Relaxed structures: CsCu2Br3

In CsCu2Br3, every Cs atom was replaced by Na, Ag or Tl. Each began in the structure of CsCu2Br3, and the atoms and the lattice relaxed within its symmetry.

CsCu2Br3 (Cmcm), relaxed in AM05 (SIESTA):
{"group": "Cmcm", "cell": {"a": 9.665, "b": 12.831, "c": 5.768}, "sites": [["Br", "4c", 0, 0.1268, 0.75], ["Br", "8g", 0.2244, 0.3859, 0.75], ["Cs", "4c", 0, 0.328, 0.25], ["Cu", "8e", 0.1354, 0, 0]]}

NaCu2Br3 (Cmcm), relaxed in PBEsol (VASP):
{"group": "Cmcm", "cell": {"a": 9.366, "b": 12.835, "c": 5.015}, "sites": [["Br", "4c", 0, 0.1321, 0.75], ["Br", "8g", 0.1913, 0.3882, 0.75], ["Cu", "8e", 0.1396, 0, 0], ["Na", "4c", 0, 0.4, 0.25]]}

NaCu2Br3 (Cmcm), relaxed in AM05 (SIESTA):
{"group": "Cmcm", "cell": {"a": 9.45, "b": 13.797, "c": 5.092}, "sites": [["Br", "4c", 0, 0.1254, 0.75], ["Br", "8g", 0.1912, 0.3949, 0.75], ["Cu", "8e", 0.1385, 0, 0], ["Na", "4c", 0, 0.4104, 0.25]]}

AgCu2Br3 (Cmcm), unstable to distortion according to a learned potential, relaxed in PBEsol (VASP):
{"group": "Cmcm", "cell": {"a": 9.451, "b": 13.087, "c": 4.841}, "sites": [["Ag", "4c", 0, 0.4431, 0.25], ["Br", "4c", 0, 0.1309, 0.75], ["Br", "8g", 0.1896, 0.3882, 0.75], ["Cu", "8e", 0.1391, 0, 0]]}

AgCu2Br3 (Cmcm), unstable to distortion according to a learned potential, relaxed in AM05 (SIESTA) (doubtful: it relaxed to a cell whose proportions differ from the given one's by over 8%):
{"group": "Cmcm", "cell": {"a": 9.468, "b": 14.748, "c": 4.914}, "sites": [["Ag", "4c", 0, 0.4494, 0.25], ["Br", "4c", 0, 0.1184, 0.75], ["Br", "8g", 0.1894, 0.3985, 0.75], ["Cu", "8e", 0.1397, 0, 0]]}

TlCu2Br3 (Cmcm), relaxed in PBEsol (VASP):
{"group": "Cmcm", "cell": {"a": 9.715, "b": 12.603, "c": 5.072}, "sites": [["Br", "4c", 0, 0.1087, 0.75], ["Br", "8g", 0.2051, 0.3662, 0.75], ["Cu", "8e", 0.1787, 0, 0], ["Tl", "4c", 0, 0.288, 0.25]]}

TlCu2Br3 (Cmcm), relaxed in AM05 (SIESTA):
{"group": "Cmcm", "cell": {"a": 9.807, "b": 12.908, "c": 5.189}, "sites": [["Br", "4c", 0, 0.112, 0.75], ["Br", "8g", 0.2102, 0.3683, 0.75], ["Cu", "8e", 0.1711, 0, 0], ["Tl", "4c", 0, 0.2922, 0.25]]}

TlCu2Br3 (Cmcm), held on the lattice of CsCu2Br3, relaxed in r2SCAN (VASP):
{"group": "Cmcm", "cell": {"a": 9.676, "b": 12.628, "c": 5.772}, "sites": [["Br", "4c", 0, 0.1234, 0.75], ["Br", "8g", 0.2275, 0.3774, 0.75], ["Cu", "8e", 0.1458, 0, 0], ["Tl", "4c", 0, 0.2897, 0.25]]}

TlCu2Br3 (Cmcm), held on the lattice of CsCu2Br3, relaxed in PBEsol (VASP):
{"group": "Cmcm", "cell": {"a": 9.597, "b": 12.439, "c": 5.609}, "sites": [["Br", "4c", 0, 0.1277, 0.75], ["Br", "8g", 0.2277, 0.3762, 0.75], ["Cu", "8e", 0.1415, 0, 0], ["Tl", "4c", 0, 0.287, 0.25]]}

TlCu2Br3 (Cmcm), held on the lattice of CsCu2Br3, relaxed in AM05 (SIESTA):
{"group": "Cmcm", "cell": {"a": 9.671, "b": 12.834, "c": 5.766}, "sites": [["Br", "4c", 0, 0.1263, 0.75], ["Br", "8g", 0.2332, 0.3781, 0.75], ["Cu", "8e", 0.1397, 0, 0], ["Tl", "4c", 0, 0.282, 0.25]]}
